Triclinic MnNiV2O6 from first principles

The starting structure is that of MnVO3 (P21/m), with the Mn on one of its sites replaced by Ni.

Method
VASP relaxed the atoms and the lattice in PBE+U, with PBE PAW potentials (O, V_pv, Mn_pv, Ni_pv), a 520 eV cutoff, Gaussian smearing of 0.05 eV, U = 3.25 eV on V d, U = 3.9 eV on Mn d, U = 6.2 eV on Ni d and 5×3×4 k-points along the computed cell's own vectors. r2SCAN was run once at that geometry, with no U, from the same starting spins. The spins are collinear and spin–orbit coupling is left out, so no moment has an orbital part. An atom's moment is the part within a sphere round it, so the atoms' moments needn't add up to the cell's. In a test, such moments on V to Ni lay typically 0.2 to 0.4 μB from measured ordered moments. In a test, a search of spin orders like the one below ended with antiparallel spins for three in four known antiferromagnets, and with parallel ones for seven in eight ferromagnets.

Computing times, on virtual CPUs of a shared Intel Xeon server
Method | k-points | Work | Runs | Total CPU time
PBE+U (VASP) | 5×3×4 | 1 cell of 20 atoms, relaxed | 14 | 30 h
r2SCAN (VASP) | 5×3×4 | 1 cell of 20 atoms, fixed geometry | 1 | 2.4 h
A total includes any relaxation, mostly from another method's geometry, and further runs for band edges, spin states, other properties or references, whose cells and meshes can differ.

The PBE+U formation energy is against the pure elements, each relaxed by the same method but with no U on V, Mn or Ni. It includes the fitted corrections of Wang et al. (2021) that the Materials Project uses: −0.687 eV for each O, −1.700 eV for each V, −1.668 eV for each Mn and −2.541 eV for each Ni. In a test on known compounds, such values lay typically 0.05 eV per atom from measured enthalpies, and over 0.18 in one case of ten. It doesn't show whether the crystal is stable against other compounds.

Structure
The crystal is triclinic, P-1 (No. 2), with a = 5.150 Å, b = 5.245 Å, c = 7.555 Å, α = 91.2°, β = 90.2°, γ = 90.5°. These and the sites are of the conventional cell, and the computed one has 20 atoms.

Element | Site | Position | Spin moment in PBE+U (μB) | Spin moment in r2SCAN (μB)
O | 2i | 0.1089, 0.9317, 0.2491 | 0.00 | −0.04
O | 2i | 0.3761, 0.4514, 0.2509 | −0.02 | −0.05
O | 2i | 0.3288, 0.1935, 0.9481 | −0.02 | −0.03
O | 2i | 0.1752, 0.6985, 0.5598 | −0.05 | −0.09
O | 2i | 0.3231, 0.1994, 0.5584 | 0.03 | 0.01
O | 2i | 0.8278, 0.3048, 0.0738 | 0.02 | 0.01
V | 1e | 1/2, 1/2, 0 | 1.08 | 1.07
V | 1b | 0, 0, 1/2 | 0.99 | 1.06
V | 1h | 1/2, 1/2, 1/2 | −0.92 | −0.78
V | 1a | 0, 0, 0 | −0.98 | −0.91
Mn | 2i | 0.5061, 0.0522, 0.2461 | 4.59 | 4.43
Ni | 2i | 0.0004, 0.4604, 0.7336 | −1.78 | −1.63

Results
Property | Method and value
Net spin moment of the 20-atom cell | PBE+U gives 6.00 μB, r2SCAN gives 6.00 μB
Formation energy | PBE+U gives −2.079 eV/atom
Volume | PBE+U gives 10.20 Å³ per atom

In PBE+U the state given has antiparallel spins that don't cancel, and a gap at the computed k-points. Its spins started with sizes of 3 μB on V, 5 μB on Mn and 1 μB on Ni. The crystal was first relaxed from a start with parallel spins, and two other patterns of signs were then tried at that geometry. The lower lay 5 meV per atom of Mn, Ni or V below the first state, so it was relaxed in its turn and is the one given. The first had parallel spins, with a net moment of 18.00 μB for this cell. So small a difference leaves the true order open. The relaxation kept the symmetry of the atoms and their starting spins. Any distortions of under 0.02 Å were then averaged out. The crystal started in the space group P21/m and ended in P-1. That change may belong to this one state at 0 K, and need not be seen in a sample.